Relaxed structures: PbAl2HfO6

In PbAl2HfO6, every Hf atom was replaced by Ti, Zr or Sn. Each began in the structure of PbAl2HfO6, and the atoms and the lattice relaxed within its symmetry.

PbAl2TiO6 (I-42m), unstable to distortion according to a learned potential, relaxed in r2SCAN (VASP):
{"group": "I-42m", "cell": {"a": 5.241, "c": 7.346}, "sites": [["Al", "4d", 0, 0.5, 0.25], ["O", "4c", 0, 0.5, 0], ["O", "8i", 0.1735, 0.1735, 0.7925], ["Pb", "2b", 0, 0, 0.5], ["Ti", "2a", 0, 0, 0]]}

PbAl2ZrO6 (I-42m), unstable to distortion according to a learned potential, relaxed in r2SCAN (VASP):
{"group": "I-42m", "cell": {"a": 5.229, "c": 7.567}, "sites": [["Al", "4d", 0, 0.5, 0.25], ["O", "4c", 0, 0.5, 0], ["O", "8i", 0.1839, 0.1839, 0.7832], ["Pb", "2b", 0, 0, 0.5], ["Zr", "2a", 0, 0, 0]]}

PbAl2SnO6 (I-42m), unstable to distortion according to a learned potential, relaxed in PBEsol (VASP):
{"group": "I-42m", "cell": {"a": 5.308, "c": 7.478}, "sites": [["Al", "4d", 0, 0.5, 0.25], ["O", "4c", 0, 0.5, 0], ["O", "8i", 0.1814, 0.1814, 0.7859], ["Pb", "2b", 0, 0, 0.5], ["Sn", "2a", 0, 0, 0]]}
